Crystal record: Ti3MoC4 (R-3m)

The starting structure is a calculated one, made by putting other elements into a structure from the Materials Project or the Crystallography Open Database and relaxing it with the learned potential PET-OMat.

How was it computed?
Structure relaxed by r2SCAN in a DFT program. Relaxed separately: the hybrid HSE06 and PBEsol.

Computing times, on virtual CPUs of a shared AMD EPYC server
Method | k-points | One run
r2SCAN | 14×14×14 | 1.9 min on 1 CPU
PBEsol | 14×14×14 | 61 s on 1 CPU
r2SCAN+SOC | 14×14×14 | 2.8 min on 2 CPUs
HSE03 | 11×11×11 | 59 s on 12 CPUs
HSE06 | 11×11×11 | 47 s on 12 CPUs
One run is the wall time to compute the 8-atom cell from scratch, at fixed geometry with those k-points, plus any analysis of its bands, orbitals and charges, which differs between methods.

The formation energy's elemental references include diamond-cubic C. HSE06 tends to make a metal's bands too wide and its moments too large, so a GGA is often nearer to measurement. The density of states is a broadened average over interpolated bands, and can be 20% or more from the value at the Fermi level itself.

Where are the atoms?
The crystal is trigonal (R-3m). Its primitive cell in extended XYZ format, in Å:
8
Lattice="1.5285 2.6474 0 -1.5285 2.6474 0 0 -1.765 10.0382" pbc="T T T"
C 0 0 3.755
C 0 3.53 6.283
C 0 1.765 1.255
C 0 1.765 8.783
Ti 0 0 0
Ti 0 0 7.538
Ti 0 3.53 2.5
Mo 0 1.765 5.019

What is known of its stability?
At 0 K, PBEsol finds no imaginary vibration at the zone centre, though the machine-learned potential PET-MAD-S 1.6 finds it unstable, with imaginary vibration in a supercell of 32 atoms (down to 155i cm⁻¹).

What does the calculation predict?
Formation energy (eV/atom): r2SCAN gives −0.817, HSE06 gives −0.790, PBEsol gives −0.734
Volume per atom (Å³): r2SCAN gives 10.16, HSE06 gives 9.97, PBEsol gives 9.93
Bulk modulus (GPa): r2SCAN gives 286, PBEsol gives 292
Density of states at E_F (states/eV per atom): r2SCAN gives 0.26, HSE06 gives 0.18, PBEsol gives 0.29
Shear modulus (GPa): r2SCAN gives 208, PBEsol gives 207

It has no band gap in r2SCAN, and the states at the Fermi level are mainly Ti d, C p and Mo d. It has none in HSE03 or HSE06 either.